Relaxed structures: Sc2FeAg

One point defect at a time was put into Sc2FeAg: Ag-on-Sc antisite; Ag interstitial. The perfect cell has 32 atoms. Its lattice was held, and the atoms relaxed.

Sc2FeAg (P4/mmm), relaxed in r2SCAN+rVV10:
{"group": "P4/mmm", "cell": {"a": 3.136, "c": 6.984}, "sites": [["Ag", "1d", 0.5, 0.5, 0.5], ["Fe", "1c", 0.5, 0.5, 0], ["Sc", "2g", 0, 0, 0.2128]]}

A neutral Ag-on-Sc antisite in Sc2FeAg (P4/mmm), 32-atom cell, relaxed in r2SCAN:
{"group": "I4mm", "cell": {"a": 8.889, "c": 14.092}, "sites": [["Ag", "2a", 0, 0, 0.1149], ["Ag", "8d", 0, 0.2458, 0.7481], ["Ag", "8d", 0, 0.2477, 0.2513], ["Fe", "8d", 0, 0.2501, 0.5001], ["Fe", "8d", 0, 0.2554, 0.9981], ["Sc", "2a", 0, 0, 0.3967], ["Sc", "2a", 0, 0, 0.605], ["Sc", "2a", 0, 0, 0.9066], ["Sc", "4b", 0, 0.5, 0.1035], ["Sc", "4b", 0, 0.5, 0.3907], ["Sc", "8c", 0.2425, 0.2425, 0.1052], ["Sc", "8c", 0.2494, 0.2494, 0.8943]]}

A neutral Ag-on-Sc antisite in Sc2FeAg (P4/mmm), 32-atom cell, relaxed in PBEsol:
{"group": "I4mm", "cell": {"a": 8.767, "c": 14.04}, "sites": [["Ag", "2a", 0, 0, 0.114], ["Ag", "8d", 0, 0.2463, 0.7481], ["Ag", "8d", 0, 0.2471, 0.2512], ["Fe", "8d", 0, 0.2504, 0.5003], ["Fe", "8d", 0, 0.2558, 0.9982], ["Sc", "2a", 0, 0, 0.397], ["Sc", "2a", 0, 0, 0.6052], ["Sc", "2a", 0, 0, 0.9064], ["Sc", "4b", 0, 0.5, 0.1037], ["Sc", "4b", 0, 0.5, 0.3902], ["Sc", "8c", 0.2421, 0.2421, 0.1055], ["Sc", "8c", 0.2496, 0.2496, 0.8941]]}

A neutral Ag-on-Sc antisite in Sc2FeAg (P4/mmm), 32-atom cell, relaxed in r2SCAN+rVV10:
{"group": "I4mm", "cell": {"a": 8.869, "c": 13.967}, "sites": [["Ag", "2a", 0, 0, 0.1153], ["Ag", "8d", 0, 0.2456, 0.7481], ["Ag", "8d", 0, 0.2476, 0.2513], ["Fe", "8d", 0, 0.2502, 0.5001], ["Fe", "8d", 0, 0.2551, 0.9983], ["Sc", "2a", 0, 0, 0.3959], ["Sc", "2a", 0, 0, 0.6055], ["Sc", "2a", 0, 0, 0.9058], ["Sc", "4b", 0, 0.5, 0.1042], ["Sc", "4b", 0, 0.5, 0.39], ["Sc", "8c", 0.2426, 0.2426, 0.1059], ["Sc", "8c", 0.2494, 0.2494, 0.8937]]}

A neutral Ag interstitial in Sc2FeAg (P4/mmm), 32-atom cell, relaxed in r2SCAN:
{"group": "Immm", "cell": {"a": 8.889, "b": 8.889, "c": 14.092}, "sites": [["Ag", "2a", 0, 0, 0], ["Ag", "2c", 0, 0, 0.5], ["Ag", "2d", 0, 0.5, 0], ["Ag", "4e", 0.1385, 0.5, 0.5], ["Ag", "8n", 0.2181, 0.261, 0], ["Fe", "4i", 0, 0, 0.2687], ["Fe", "4j", 0, 0.5, 0.2519], ["Fe", "8k", 0.25, 0.25, 0.25], ["Sc", "8l", 0, 0.2545, 0.1539], ["Sc", "8l", 0, 0.2628, 0.3661], ["Sc", "8m", 0.2294, 0, 0.163], ["Sc", "8m", 0.2491, 0.5, 0.1349]]}

A neutral Ag interstitial in Sc2FeAg (P4/mmm), 32-atom cell, relaxed in PBEsol:
{"group": "Immm", "cell": {"a": 8.767, "b": 8.767, "c": 14.04}, "sites": [["Ag", "2a", 0, 0, 0], ["Ag", "2c", 0, 0, 0.5], ["Ag", "2d", 0, 0.5, 0], ["Ag", "4e", 0.1405, 0.5, 0.5], ["Ag", "8n", 0.2158, 0.262, 0], ["Fe", "4i", 0, 0, 0.2707], ["Fe", "4j", 0, 0.5, 0.2534], ["Fe", "8k", 0.25, 0.25, 0.25], ["Sc", "8l", 0, 0.2569, 0.155], ["Sc", "8l", 0, 0.2652, 0.368], ["Sc", "8m", 0.2264, 0, 0.1632], ["Sc", "8m", 0.2492, 0, 0.3653]]}

A neutral Ag interstitial in Sc2FeAg (P4/mmm), 32-atom cell, relaxed in r2SCAN+rVV10:
{"group": "Immm", "cell": {"a": 8.869, "b": 8.869, "c": 13.967}, "sites": [["Ag", "2a", 0, 0, 0], ["Ag", "2c", 0, 0, 0.5], ["Ag", "2d", 0, 0.5, 0], ["Ag", "4e", 0.1383, 0.5, 0.5], ["Ag", "8n", 0.2179, 0.2603, 0], ["Fe", "4i", 0, 0, 0.2695], ["Fe", "4j", 0, 0.5, 0.2521], ["Fe", "8k", 0.25, 0.25, 0.25], ["Sc", "8l", 0, 0.2545, 0.1535], ["Sc", "8l", 0, 0.2631, 0.3671], ["Sc", "8m", 0.2287, 0, 0.1629], ["Sc", "8m", 0.2489, 0.5, 0.1341]]}
